Relaxed structures: InGaTe2

Sheets with different numbers of (0001) layers were taken from layered InGaTe2, stacked as in the bulk. Each sheet stands free in vacuum, and its atoms and in-plane lattice relaxed.

InGaTe2 (P-3m1), relaxed in HSE06+D3 (VASP):
{"group": "P-3m1", "cell": {"a": 4.191, "c": 17.703}, "sites": [["Ga", "2d", "1/3", "2/3", 0.1712], ["In", "2d", "1/3", "2/3", 0.3191], ["Te", "2d", "1/3", "2/3", 0.6002], ["Te", "2d", "1/3", "2/3", 0.8973]]}

InGaTe2 (P-3m1), relaxed in rVV10 (our DFT code):
{"group": "P-3m1", "cell": {"a": 4.277, "c": 17.372}, "sites": [["Ga", "2d", "1/3", "2/3", 0.1678], ["In", "2d", "1/3", "2/3", 0.321], ["Te", "2d", "1/3", "2/3", 0.5946], ["Te", "2d", "1/3", "2/3", 0.9037]]}

InGaTe2 (P-3m1), relaxed in r2SCAN+D3(BJ) (our DFT code):
{"group": "P-3m1", "cell": {"a": 4.183, "c": 17.513}, "sites": [["Ga", "2d", "1/3", "2/3", 0.1699], ["In", "2d", "1/3", "2/3", 0.3188], ["Te", "2d", "1/3", "2/3", 0.5988], ["Te", "2d", "1/3", "2/3", 0.8995]]}

A sheet of InGaTe2 (P-3m1), 1 layer, relaxed in HSE06+D3 (VASP):
4
Lattice="4.189 0 0 -2.0945 3.6277 0 0 0 18.3696" pbc="T T F"
Te 2.094 1.209 6.547
Ga 0 2.418 7.765
In 0 2.418 10.385
Te 2.094 1.209 11.818

A sheet of InGaTe2 (P-3m1), 1 layer, relaxed in rVV10 (our DFT code):
4
Lattice="4.2614 0 0 -2.1307 3.6904 0 0 0 18.3696" pbc="T T F"
Te 2.131 1.23 6.496
Ga 0 2.46 7.745
In 0 2.46 10.403
Te 2.131 1.23 11.871

A sheet of InGaTe2 (P-3m1), 1 layer, relaxed in r2SCAN+D3(BJ) (our DFT code):
4
Lattice="4.1831 0 0 -2.0915 3.6227 0 0 0 18.3696" pbc="T T F"
Te 2.092 1.208 6.55
Ga 0 2.415 7.768
In 0 2.415 10.376
Te 2.092 1.208 11.821

A sheet of InGaTe2 (P-3m1), 2 layers, relaxed in HSE06+D3 (VASP):
8
Lattice="4.1929 0 0 -2.0965 3.6312 0 0 0 27.0258" pbc="T T F"
Te 2.096 1.21 6.45
Ga 0 2.421 7.665
In 0 2.421 10.286
Te 2.096 1.21 11.714
Te 0 2.421 15.312
In 2.096 1.21 16.74
Ga 2.096 1.21 19.361
Te 0 2.421 20.576

A sheet of InGaTe2 (P-3m1), 2 layers, relaxed in rVV10 (our DFT code):
8
Lattice="4.2678 0 0 -2.1339 3.696 0 0 0 27.0258" pbc="T T F"
Te 2.134 1.232 6.484
Ga 0 2.464 7.728
In 0 2.464 10.387
Te 2.134 1.232 11.858
Te 0 2.464 15.168
In 2.134 1.232 16.639
Ga 2.134 1.232 19.298
Te 0 2.464 20.542

A sheet of InGaTe2 (P-3m1), 2 layers, relaxed in r2SCAN+D3(BJ) (our DFT code):
8
Lattice="4.1827 0 0 -2.0914 3.6223 0 0 0 27.0258" pbc="T T F"
Te 2.091 1.207 6.512
Ga 0 2.415 7.729
In 0 2.415 10.337
Te 2.091 1.207 11.781
Te 0 2.415 15.245
In 2.091 1.207 16.689
Ga 2.091 1.207 19.297
Te 0 2.415 20.514

A sheet of InGaTe2 (P-3m1), 3 layers, relaxed in HSE06+D3 (VASP):
12
Lattice="4.1882 0 0 -2.0941 3.6271 0 0 0 35.7421" pbc="T T F"
Te 2.094 1.209 6.321
Ga 0 2.418 7.538
In 0 2.418 10.159
Te 2.094 1.209 11.59
Te 0 2.418 15.205
In 2.094 1.209 16.636
Ga 2.094 1.209 19.257
Te 0 2.418 20.471
Te 2.094 1.209 24.153
Ga 0 2.418 25.368
In 0 2.418 27.989
Te 2.094 1.209 29.421

A sheet of InGaTe2 (P-3m1), 3 layers, relaxed in rVV10 (our DFT code):
12
Lattice="4.27 0 0 -2.135 3.6979 0 0 0 35.7421" pbc="T T F"
Te 2.135 1.233 6.474
Ga 0 2.465 7.716
In 0 2.465 10.376
Te 2.135 1.233 11.845
Te 0 2.465 15.152
In 2.135 1.233 16.622
Ga 2.135 1.233 19.282
Te 0 2.465 20.528
Te 2.135 1.233 23.896
Ga 0 2.465 25.144
In 0 2.465 27.804
Te 2.135 1.233 29.269

A sheet of InGaTe2 (P-3m1), 3 layers, relaxed in r2SCAN+D3(BJ) (our DFT code):
12
Lattice="4.1831 0 0 -2.0915 3.6226 0 0 0 35.7421" pbc="T T F"
Te 2.092 1.208 6.479
Ga 0 2.415 7.696
In 0 2.415 10.303
Te 2.092 1.208 11.747
Te 0 2.415 15.209
In 2.092 1.208 16.652
Ga 2.092 1.208 19.259
Te 0 2.415 20.474
Te 2.092 1.208 23.995
Ga 0 2.415 25.212
In 0 2.415 27.819
Te 2.092 1.208 29.263
